Orthorhombic Pr4Ni4CuAs8 from first principles

The starting structure is that of La4Cu5As8 (Amm2), with La replaced by Pr, and the Cu on one of its sites replaced by Ni.

Method
VASP relaxed the atoms and the lattice in PBE, with PBE PAW potentials (Ni_pv, Cu, As, Pr_3), a 520 eV cutoff, Gaussian smearing of 0.1 eV and 5×5×5 k-points along the computed cell's own vectors. The spins are collinear and spin–orbit coupling is left out, so no moment has an orbital part. An atom's moment is the part within a sphere round it, so the atoms' moments needn't add up to the cell's.

Computing times, on virtual CPUs of a shared Intel Xeon server
Method | k-points | Work | Runs | Total CPU time
PBE (VASP) | 5×5×5 | 1 cell of 17 atoms, relaxed | 6 | 7 h
A total includes any relaxation, mostly from another method's geometry, and further runs for band edges, spin states, other properties or references, whose cells and meshes can differ.

The 4f electrons of Pr are frozen in the core, as in Pr³⁺, so no computed moment includes theirs. By Hund's rules the free ion has 3.2 μB, from spin and orbit together, and a crystal's field can lower that. The PBE formation energy is against the pure elements, each relaxed by the same method, and has no fitted corrections. In a test on known compounds, such values lay typically 0.05 eV per atom from measured enthalpies, and over 0.18 in one case of ten. It doesn't show whether the crystal is stable against other compounds.

Structure
The crystal is orthorhombic (Amm2). Its 17-atom cell in extended XYZ format, in Å:
17
Lattice="5.8419 0 0 0 2.9211 9.6651 0 -2.9211 9.6651" pbc="T T T"
Ni 1.46 1.441 4.836
Ni 4.381 -1.441 4.836
Ni 1.46 -1.441 4.836
Ni 4.381 1.441 4.836
Cu 2.921 0 10.87
As 0 0 3.611
As 2.921 0 13.315
As 2.921 0 6.085
As 0 0 15.708
As 4.464 1.543 9.638
As 1.378 -1.543 9.638
As 1.378 1.543 9.638
As 4.464 -1.543 9.638
Pr 0 0 7.259
Pr 2.921 0 16.944
Pr 2.921 0 2.391
Pr 0 0 12.055

Spin moments in μB, without the 4f electrons of Pr, in the same order of atoms:
PBE: 0.00 0.00 0.00 0.00 0.00 0.00 0.00 0.00 0.00 0.00 0.00 0.00 0.00 0.00 0.00 0.00 0.00

Results
Property | Method and value
Net spin moment of the 17-atom cell, without the 4f electrons of Pr | PBE gives 0.00 μB
Formation energy | PBE gives −0.812 eV/atom
Volume | PBE gives 19.40 Å³ per atom

In PBE the state given has no atom with a moment of 0.1 μB or more, and no gap or one of under 0.1 eV. Its spins started with sizes of 1.5 μB on Ni. The crystal was first relaxed from a start with parallel spins, and two other patterns of signs were then tried at that geometry. Both ended with much the same moments as the first. An order that wasn't tried may lie lower. The relaxation kept the symmetry of the atoms and their starting spins. Any distortions of under 0.02 Å were then averaged out.